BaFeRuO6 (P312)

This crystal was built from BaRu2O6 (P-31m) by replacing 50% of the Ru by Fe in an ordered pattern.

How was it computed?
r2SCAN: meta-GGA DFT (our DFT code), gave the structure
r2SCAN+SOC: meta-GGA DFT (VASP), at the r2SCAN geometry

Computing times, on virtual CPUs of a shared AMD EPYC server
Method | k-points | One run
r2SCAN (our DFT code) | 7×7×6 | 92 s on 1 CPU
r2SCAN (VASP) | 7×7×6 | not given
r2SCAN+SOC (VASP) | 7×7×6 | not given
LAK (VASP) | 7×7×6 | not given
MGGAC (VASP) | 7×7×6 | not given
HSE06 (VASP) | 4×4×3 | not given
PBEsol+DMFT (w2dynamics) | 8×8×6 | not given
One run is the wall time to compute the 9-atom cell from scratch, at fixed geometry with those k-points, plus any analysis of its bands, orbitals and charges, which differs between methods. DMFT's k-points and times are for primitive cells, which can have fewer atoms, and one run covers its bands and all the iterations of its loop.

Bulk BaFeRuO6 was computed with parallel spins. At its relaxed geometry under PBEsol, the lower of two antiparallel starts ends within 15 meV per magnetic atom, so the true order is left open. That test may not hold for r2SCAN, which finds much larger moments.

Where are the atoms?
The crystal is trigonal (P312). Its primitive cell in POSCAR format:
BaFeRuO6
1.0
5.0393 0 0
-2.5196 4.3642 0
0 0 5.8147
O Fe Ru Ba
6 1 1 1
Direct
0.3715 0.9863 0.3184
0.6148 0.9863 0.6816
0.0137 0.3852 0.3184
0.0137 0.6285 0.6816
0.6148 0.6285 0.3184
0.3715 0.3852 0.6816
0.3333 0.6667 0.5
0.6667 0.3333 0.5
0 0 0

What does the calculation predict?
Method | Band gap (eV) | Formation energy (eV/atom) | Spin moment per atom (μB) | Volume per atom (Å³)
r2SCAN | 0.19 | −1.669 | 0.67 | 14.21
r2SCAN+SOC | 0.08 | n/a | 0.66 | n/a

The r2SCAN gap is so narrow that the bands may be crossed or inverted. LAK in the program VASP disagrees on the band gap, giving 0.44 eV. Local-orbital PBEsol in the program SIESTA has no result, as it failed a test of convergence. The hybrid HSE06 in our DFT code has no result, as its electronic state failed the program's own checks. Dynamical mean-field theory (PBEsol+DMFT in w2dynamics; U = 7.2 eV and J = 0.82 eV on Fe d; U = 4.8 eV and J = 0.62 eV on Ru d; a static U of 8 eV on O p) describes the paramagnet at 600 K. Such results depend on U and J, and a gap is typically 0.6 eV off. The paramagnet is an insulator, whose states are 48% Fe and Ru d just below the gap and 70% just above. It has a gap of about 0.6 eV and unscreened d moments of up to 2.9 μB.

What is known of its stability?
At 0 K, r2SCAN finds no imaginary vibration at the zone centre. Its r2SCAN energy of mixing from BaRu2O6 and BaFe2O6 in the P-31m structure is −4 meV/atom.